Crystal record: TiNiAg5 (P4/mmm)

This crystal was modelled from TiNiAl5 (P4/mmm) by replacing Al by Ag.

The geometry is from r2SCAN (our DFT code, 500 eV cutoff) under symmetry constraints. Single-point runs followed with LDA+SOC (VASP). Values from the hybrid HSE06 (our DFT code) and PBEsol (our DFT code) follow a separate relaxation.

Computing times, on virtual CPUs of a shared AMD EPYC server
Method | k-points | One run
r2SCAN (our DFT code) | 10×10×6 | 75 s on 1 CPU
PBEsol (our DFT code) | 10×10×6 | 48 s on 1 CPU
LDA+SOC (VASP) | 10×10×6 | not given
LAK (VASP) | 10×10×6 | not given
rMS-RPBEl (VASP) | 10×10×6 | not given
HSE06 (our DFT code) | 8×8×5 | 46 s on 8 CPUs
One run is the wall time to compute the 7-atom cell from scratch, at fixed geometry with those k-points, plus any analysis of its bands, orbitals and charges, which differs between methods.

The cell's proportions changed by 37% as it relaxed. A machine-learned potential finds that this structure, once disturbed, distorts and gains at least 71 meV per atom. The properties listed below are for a state with no moment on Ni. HSE06 tends to make a metal's bands too wide and its moments too large, so a GGA is often nearer to measurement. The density of states is a broadened average over interpolated bands, and can be 20% or more from the value at the Fermi level itself.

data_TiNiAg5
_symmetry_space_group_name_H-M 'P4/mmm'
_symmetry_Int_Tables_number 123
_cell_length_a 4.734
_cell_length_b 4.734
_cell_length_c 5.493
_cell_angle_alpha 90
_cell_angle_beta 90
_cell_angle_gamma 90
loop_
_atom_site_label
_atom_site_fract_x
_atom_site_fract_y
_atom_site_fract_z
Ag1 0.5 0.5 0
Ag2 0 0.5 0.2625
Ti1 0 0 0
Ni1 0 0 0.5

Method | Formation energy (eV/atom) | Volume per atom (Å³) | Density of states at E_F (states/eV per atom) | Highest phonon at Γ (cm⁻¹)
r2SCAN | 0.273 | 17.59 | 0.61 | 221
HSE06 | 0.309 | 17.92 | 0.42 | 221
PBEsol | 0.247 | 17.08 | 0.67 | 225
LDA+SOC | n/a | n/a | 0.70 | n/a

It has no band gap in r2SCAN. It has none in HSE06 either. The force field EAM has no result, as it relaxes the crystal to another structure.

At 0 K, r2SCAN finds it unstable, with imaginary vibration at the zone centre (down to 41i cm⁻¹). In r2SCAN it is unstable against its elements.